Relaxed structures: PtPd2NiSi4

The amount of Sb in strained PtPd2NiSi4 was varied, by putting it in place of one Si atom (next to 4 Ni, 1 Pd, 1 Pt and 4 Si) in cells of 32, 16 and 8 atoms. In each cell the atoms and the lattice normal to the strained plane relaxed.

PtPd2NiSi4 (P4mm), under -2.4% of biaxial strain in the (001) plane, relaxed in PBEsol (VASP):
{"group": "P4mm", "cell": {"a": 3.232, "c": 10.016}, "sites": [["Ni", "1b", 0.5, 0.5, 0.6648], ["Pd", "1a", 0, 0, 0.3365], ["Pd", "1b", 0.5, 0.5, 0.1638], ["Pt", "1a", 0, 0, 0.826], ["Si", "1a", 0, 0, 0.0757], ["Si", "1a", 0, 0, 0.5831], ["Si", "1b", 0.5, 0.5, 0.4349], ["Si", "1b", 0.5, 0.5, 0.9152]]}

PtPd2NiSi4 (P4mm), under -2.4% of biaxial strain in the (001) plane, relaxed in PBE (Quantum ESPRESSO):
{"group": "P4mm", "cell": {"a": 3.232, "c": 10.258}, "sites": [["Ni", "1b", 0.5, 0.5, 0.6635], ["Pd", "1a", 0, 0, 0.3388], ["Pd", "1b", 0.5, 0.5, 0.1611], ["Pt", "1a", 0, 0, 0.8262], ["Si", "1a", 0, 0, 0.0738], ["Si", "1a", 0, 0, 0.5842], ["Si", "1b", 0.5, 0.5, 0.4371], ["Si", "1b", 0.5, 0.5, 0.9152]]}

PtPd2NiSi4 (P4mm), under -2.4% of biaxial strain in the (001) plane, relaxed in r2SCAN (VASP):
{"group": "P4mm", "cell": {"a": 3.232, "c": 10.069}, "sites": [["Ni", "1b", 0.5, 0.5, 0.6643], ["Pd", "1a", 0, 0, 0.338], ["Pd", "1b", 0.5, 0.5, 0.1617], ["Pt", "1a", 0, 0, 0.8264], ["Si", "1a", 0, 0, 0.0745], ["Si", "1a", 0, 0, 0.5836], ["Si", "1b", 0.5, 0.5, 0.4368], ["Si", "1b", 0.5, 0.5, 0.9146]]}

Sb substituting for Si (next to 4 Ni, 1 Pd, 1 Pt and 4 Si) in PtPd2NiSi4 (P4mm), under -2.4% of biaxial strain in the (001) plane, 6.25% Sb, relaxed in PBEsol (VASP):
{"group": "I4mm", "cell": {"a": 6.464, "c": 20.405}, "sites": [["Ni", "8c", 0.2346, 0.2346, 0.8322], ["Pd", "2a", 0, 0, 0.1643], ["Pd", "2a", 0, 0, 0.6647], ["Pd", "4b", 0, 0.5, 0.1685], ["Pd", "8c", 0.2496, 0.2496, 0.081], ["Pt", "2a", 0, 0, 0.4211], ["Pt", "2a", 0, 0, 0.9161], ["Pt", "4b", 0, 0.5, 0.4135], ["Sb", "2a", 0, 0, 0.2931], ["Si", "2a", 0, 0, 0.0383], ["Si", "2a", 0, 0, 0.5402], ["Si", "2a", 0, 0, 0.7889], ["Si", "4b", 0, 0.5, 0.0375], ["Si", "4b", 0, 0.5, 0.2922], ["Si", "8c", 0.2438, 0.2438, 0.7155], ["Si", "8c", 0.2481, 0.2481, 0.9587]]}

Sb substituting for Si (next to 4 Ni, 1 Pd, 1 Pt and 4 Si) in PtPd2NiSi4 (P4mm), under -2.4% of biaxial strain in the (001) plane, 12.5% Sb, relaxed in PBEsol (VASP):
16
Lattice="3.2318 -3.2318 0 3.2318 3.2318 0 -3.2318 0 10.3271" pbc="T T T"
Si 0 0 0.749
Si 3.232 0 0.82
Pd 1.616 -1.616 1.649
Pd 1.616 1.616 1.649
Pd 0 0 3.322
Pd 3.232 0 3.478
Si 1.616 -1.616 4.396
Si 1.616 1.616 4.396
Sb 0 0 5.991
Si 3.232 0 6.063
Ni 1.616 -1.616 6.941
Ni 1.616 1.616 6.941
Pt 3.232 0 8.562
Pt 0 0 8.696
Si 1.616 -1.616 9.482
Si 1.616 1.616 9.482

Sb substituting for Si (next to 4 Ni, 1 Pd, 1 Pt and 4 Si) in PtPd2NiSi4 (P4mm), under -2.4% of biaxial strain in the (001) plane, 25% Sb, relaxed in PBEsol (VASP):
8
Lattice="-3.2318 0 0 0 -3.2318 0 0 0 10.841" pbc="T T T"
Si 0 0 0.806
Pd -1.616 -1.616 1.685
Pd 0 0 3.44
Si -1.616 -1.616 4.375
Sb 0 0 6.327
Ni -1.616 -1.616 7.549
Pt 0 0 9.179
Si -1.616 -1.616 10.005

Sb substituting for Si (next to 4 Ni, 1 Pd, 1 Pt and 4 Si) in PtPd2NiSi4 (P4mm), under -2.4% of biaxial strain in the (001) plane, 25% Sb, relaxed in PBE (Quantum ESPRESSO) (doubtful: it relaxed to a cell whose proportions differ from the given one's by over 8%):
8
Lattice="-3.2318 0 0 0 -3.2318 0 0 0 12.1329" pbc="T T T"
Si 0 0 0.803
Pd -1.616 -1.616 1.69
Pd 0 0 3.492
Si -1.616 -1.616 4.522
Sb 0 0 7.466
Ni -1.616 -1.616 8.839
Pt 0 0 10.429
Si -1.616 -1.616 11.29

Sb substituting for Si (next to 4 Ni, 1 Pd, 1 Pt and 4 Si) in PtPd2NiSi4 (P4mm), under -2.4% of biaxial strain in the (001) plane, 25% Sb, relaxed in r2SCAN (VASP):
8
Lattice="-3.2318 0 0 0 -3.2318 0 0 0 10.9739" pbc="T T T"
Si 0 0 0.802
Pd -1.616 -1.616 1.682
Pd 0 0 3.485
Si -1.616 -1.616 4.404
Sb 0 0 6.429
Ni -1.616 -1.616 7.658
Pt 0 0 9.309
Si -1.616 -1.616 10.127
